Relaxed structures: Mg4RhCu3

One point defect at a time was put into Mg4RhCu3: Mg-on-Cu antisite (site 1 of 3); Rh-on-Cu antisite (site 1 of 3); Mg-on-Cu antisite (site 3 of 3). The perfect cell has 32 atoms. Its lattice was held, and the atoms relaxed.

A neutral Mg-on-Cu antisite (site 1 of 3) in Mg4RhCu3 (P4/mmm), 32-atom cell, relaxed in r2SCAN:
{"group": "I4/mmm", "cell": {"a": 8.785, "c": 12.462}, "sites": [["Cu", "2a", 0, 0, 0], ["Cu", "4c", 0, 0.5, 0], ["Cu", "8f", 0.25, 0.25, 0.25], ["Cu", "8h", 0.2469, 0.2469, 0.5], ["Mg", "2b", 0, 0, 0.5], ["Mg", "16n", 0, 0.2479, 0.1255], ["Mg", "16n", 0, 0.2589, 0.3692], ["Rh", "4d", 0, 0.5, 0.25], ["Rh", "4e", 0, 0, 0.2541]]}

A neutral Mg-on-Cu antisite (site 1 of 3) in Mg4RhCu3 (P4/mmm), 32-atom cell, relaxed in PBEsol:
{"group": "I4/mmm", "cell": {"a": 8.762, "c": 12.422}, "sites": [["Cu", "2a", 0, 0, 0], ["Cu", "4c", 0, 0.5, 0], ["Cu", "8f", 0.25, 0.25, 0.25], ["Cu", "8h", 0.2471, 0.2471, 0.5], ["Mg", "2b", 0, 0, 0.5], ["Mg", "16n", 0, 0.2479, 0.1255], ["Mg", "16n", 0, 0.2589, 0.3694], ["Rh", "4d", 0, 0.5, 0.25], ["Rh", "4e", 0, 0, 0.2542]]}

A neutral Rh-on-Cu antisite (site 1 of 3) in Mg4RhCu3 (P4/mmm), 32-atom cell, relaxed in r2SCAN:
{"group": "I4/mmm", "cell": {"a": 8.785, "c": 12.462}, "sites": [["Cu", "2a", 0, 0, 0], ["Cu", "4c", 0, 0.5, 0], ["Cu", "8f", 0.25, 0.25, 0.25], ["Cu", "8h", 0.2455, 0.2455, 0.5], ["Mg", "16n", 0, 0.2474, 0.3732], ["Mg", "16n", 0, 0.2508, 0.1251], ["Rh", "2b", 0, 0, 0.5], ["Rh", "4d", 0, 0.5, 0.25], ["Rh", "4e", 0, 0, 0.2453]]}

A neutral Rh-on-Cu antisite (site 1 of 3) in Mg4RhCu3 (P4/mmm), 32-atom cell, relaxed in PBEsol:
{"group": "I4/mmm", "cell": {"a": 8.762, "c": 12.422}, "sites": [["Cu", "2a", 0, 0, 0], ["Cu", "4c", 0, 0.5, 0], ["Cu", "8f", 0.25, 0.25, 0.25], ["Cu", "8h", 0.2451, 0.2451, 0.5], ["Mg", "16n", 0, 0.2475, 0.3731], ["Mg", "16n", 0, 0.2508, 0.1249], ["Rh", "2b", 0, 0, 0.5], ["Rh", "4d", 0, 0.5, 0.25], ["Rh", "4e", 0, 0, 0.2452]]}

A neutral Mg-on-Cu antisite (site 3 of 3) in Mg4RhCu3 (P4/mmm), 32-atom cell, relaxed in r2SCAN:
{"group": "I4/mmm", "cell": {"a": 8.785, "c": 12.462}, "sites": [["Cu", "2b", 0, 0, 0.5], ["Cu", "4c", 0, 0.5, 0], ["Cu", "4d", 0, 0.5, 0.25], ["Cu", "4e", 0, 0, 0.2464], ["Cu", "8h", 0.2459, 0.2459, 0], ["Mg", "2a", 0, 0, 0], ["Mg", "16n", 0, 0.2477, 0.3747], ["Mg", "16n", 0, 0.2604, 0.1312], ["Rh", "8f", 0.25, 0.25, 0.25]]}

A neutral Mg-on-Cu antisite (site 3 of 3) in Mg4RhCu3 (P4/mmm), 32-atom cell, relaxed in PBEsol:
{"group": "I4/mmm", "cell": {"a": 8.762, "c": 12.422}, "sites": [["Cu", "2b", 0, 0, 0.5], ["Cu", "4c", 0, 0.5, 0], ["Cu", "4d", 0, 0.5, 0.25], ["Cu", "4e", 0, 0, 0.2464], ["Cu", "8h", 0.2461, 0.2461, 0], ["Mg", "2a", 0, 0, 0], ["Mg", "16n", 0, 0.2478, 0.3748], ["Mg", "16n", 0, 0.2604, 0.131], ["Rh", "8f", 0.25, 0.25, 0.25]]}
